Relaxed structures: MgLa2CoO6

A uniaxial stress strained MgLa2CoO6 along [0001]. Positive strain is tensile. The atoms and the rest of the lattice relaxed, so that the only stress is the imposed one.

MgLa2CoO6 (R-3), spin-polarized, relaxed in r2SCAN (VASP):
{"group": "R-3", "cell": {"a": 5.473, "c": 13.165}, "sites": [["Co", "3b", 0, 0, 0.5], ["La", "6c", 0, 0, 0.2507], ["Mg", "3a", 0, 0, 0], ["O", "18f", 0.0142, 0.4549, 0.2476]]}

MgLa2CoO6 (R-3), spin-polarized, relaxed in PBEsol (Quantum ESPRESSO):
{"group": "R-3", "cell": {"a": 5.458, "c": 13.076}, "sites": [["Co", "3b", 0, 0, 0.5], ["La", "6c", 0, 0, 0.2509], ["Mg", "3a", 0, 0, 0], ["O", "18f", 0.0152, 0.4536, 0.2476]]}

MgLa2CoO6 (R-3), spin-polarized, relaxed in SOGGA11 (VASP):
{"group": "R-3", "cell": {"a": 5.489, "c": 13.153}, "sites": [["Co", "3b", 0, 0, 0.5], ["La", "6c", 0, 0, 0.2515], ["Mg", "3a", 0, 0, 0], ["O", "18f", 0.0176, 0.4428, 0.2478]]}

MgLa2CoO6 (R-3), -0.8% uniaxial strain along [0001], spin-polarized, relaxed in r2SCAN (VASP):
{"group": "R-3", "cell": {"a": 5.485, "c": 13.067}, "sites": [["Co", "3b", 0, 0, 0.5], ["La", "6c", 0, 0, 0.2509], ["Mg", "3a", 0, 0, 0], ["O", "18f", 0.0145, 0.4542, 0.2478]]}

MgLa2CoO6 (R-3), -0.8% uniaxial strain along [0001], spin-polarized, relaxed in PBEsol (Quantum ESPRESSO):
{"group": "R-3", "cell": {"a": 5.471, "c": 12.972}, "sites": [["Co", "3b", 0, 0, 0.5], ["La", "6c", 0, 0, 0.2512], ["Mg", "3a", 0, 0, 0], ["O", "18f", 0.0156, 0.4529, 0.2479]]}

MgLa2CoO6 (R-3), -0.8% uniaxial strain along [0001], spin-polarized, relaxed in SOGGA11 (VASP):
{"group": "R-3", "cell": {"a": 5.498, "c": 13.049}, "sites": [["Co", "3b", 0, 0, 0.5], ["La", "6c", 0, 0, 0.2514], ["Mg", "3a", 0, 0, 0], ["O", "18f", 0.0178, 0.4428, 0.2481]]}

MgLa2CoO6 (R-3), +0.8% uniaxial strain along [0001], spin-polarized, relaxed in r2SCAN (VASP):
{"group": "R-3", "cell": {"a": 5.46, "c": 13.278}, "sites": [["Co", "3b", 0, 0, 0.5], ["La", "6c", 0, 0, 0.2503], ["Mg", "3a", 0, 0, 0], ["O", "18f", 0.0138, 0.4556, 0.2474]]}

MgLa2CoO6 (R-3), +0.8% uniaxial strain along [0001], spin-polarized, relaxed in PBEsol (Quantum ESPRESSO):
{"group": "R-3", "cell": {"a": 5.445, "c": 13.181}, "sites": [["Co", "3b", 0, 0, 0.5], ["La", "6c", 0, 0, 0.2506], ["Mg", "3a", 0, 0, 0], ["O", "18f", 0.0148, 0.4544, 0.2474]]}

MgLa2CoO6 (R-3), +0.8% uniaxial strain along [0001], spin-polarized, relaxed in SOGGA11 (VASP):
{"group": "R-3", "cell": {"a": 5.479, "c": 13.259}, "sites": [["Co", "3b", 0, 0, 0.5], ["La", "6c", 0, 0, 0.2513], ["Mg", "3a", 0, 0, 0], ["O", "18f", 0.0172, 0.443, 0.2476]]}

MgLa2CoO6 (R-3), +1.6% uniaxial strain along [0001], spin-polarized, relaxed in r2SCAN (VASP):
{"group": "R-3", "cell": {"a": 5.448, "c": 13.383}, "sites": [["Co", "3b", 0, 0, 0.5], ["La", "6c", 0, 0, 0.2498], ["Mg", "3a", 0, 0, 0], ["O", "18f", 0.0134, 0.4562, 0.2471]]}

MgLa2CoO6 (R-3), +1.6% uniaxial strain along [0001], spin-polarized, relaxed in PBEsol (Quantum ESPRESSO):
{"group": "R-3", "cell": {"a": 5.432, "c": 13.286}, "sites": [["Co", "3b", 0, 0, 0.5], ["La", "6c", 0, 0, 0.2501], ["Mg", "3a", 0, 0, 0], ["O", "18f", 0.0143, 0.4551, 0.2471]]}

MgLa2CoO6 (R-3), +1.6% uniaxial strain along [0001], spin-polarized, relaxed in SOGGA11 (VASP):
{"group": "R-3", "cell": {"a": 5.469, "c": 13.364}, "sites": [["Co", "3b", 0, 0, 0.5], ["La", "6c", 0, 0, 0.2512], ["Mg", "3a", 0, 0, 0], ["O", "18f", 0.0168, 0.4431, 0.2473]]}

MgLa2CoO6 (R-3), +1.6% uniaxial strain along [0001], other dimensions held, spin-polarized, relaxed in r2SCAN (VASP):
{"group": "R-3", "cell": {"a": 5.472, "c": 13.383}, "sites": [["Co", "3b", 0, 0, 0.5], ["La", "6c", 0, 0, 0.2501], ["Mg", "3a", 0, 0, 0], ["O", "18f", 0.014, 0.4546, 0.2472]]}

MgLa2CoO6 (R-3), +1.6% uniaxial strain along [0001], other dimensions held, spin-polarized, relaxed in PBEsol (Quantum ESPRESSO):
{"group": "R-3", "cell": {"a": 5.458, "c": 13.286}, "sites": [["Co", "3b", 0, 0, 0.5], ["La", "6c", 0, 0, 0.2504], ["Mg", "3a", 0, 0, 0], ["O", "18f", 0.015, 0.4534, 0.2472]]}

MgLa2CoO6 (R-3), +1.6% uniaxial strain along [0001], other dimensions held, spin-polarized, relaxed in SOGGA11 (VASP):
{"group": "R-3", "cell": {"a": 5.489, "c": 13.364}, "sites": [["Co", "3b", 0, 0, 0.5], ["La", "6c", 0, 0, 0.2504], ["Mg", "3a", 0, 0, 0], ["O", "18f", 0.0169, 0.4418, 0.2472]]}
